Relaxed structures: BaPbOS

A uniaxial stress strained BaPbOS along [0001]. Positive strain is tensile. Indices refer to the conventional cell of the ordered crystal (R3m). The atoms and the rest of the lattice relaxed, so that the only stress is the imposed one.

BaPbOS (R3m), -2% uniaxial strain along [0001], relaxed in PBE (VASP):
{"group": "R3m", "cell": {"a": 4.142, "c": 20.059}, "sites": [["Ba", "3a", 0, 0, 0.9811], ["O", "3a", 0, 0, 0.256], ["Pb", "3a", 0, 0, 0.5048], ["S", "3a", 0, 0, 0.7581]]}

BaPbOS (R3m), -1% uniaxial strain along [0001], relaxed in PBE (VASP):
{"group": "R3m", "cell": {"a": 4.13, "c": 20.264}, "sites": [["Ba", "3a", 0, 0, 0.9811], ["O", "3a", 0, 0, 0.2562], ["Pb", "3a", 0, 0, 0.5045], ["S", "3a", 0, 0, 0.7582]]}

BaPbOS (R3m), +1% uniaxial strain along [0001], relaxed in PBE (VASP):
{"group": "R3m", "cell": {"a": 4.108, "c": 20.673}, "sites": [["Ba", "3a", 0, 0, 0.019], ["O", "3a", 0, 0, 0.7433], ["Pb", "3a", 0, 0, 0.4961], ["S", "3a", 0, 0, 0.2416]]}

BaPbOS (R3m), +2% uniaxial strain along [0001], relaxed in PBE (VASP):
{"group": "R3m", "cell": {"a": 4.099, "c": 20.878}, "sites": [["Ba", "3a", 0, 0, 0.0191], ["O", "3a", 0, 0, 0.7429], ["Pb", "3a", 0, 0, 0.4964], ["S", "3a", 0, 0, 0.2415]]}

BaPbOS (R3m), +2% uniaxial strain along [0001], other dimensions held, relaxed in PBE (VASP):
{"group": "R3m", "cell": {"a": 4.119, "c": 20.878}, "sites": [["Ba", "3a", 0, 0, 0.9806], ["O", "3a", 0, 0, 0.2575], ["Pb", "3a", 0, 0, 0.5033], ["S", "3a", 0, 0, 0.7587]]}
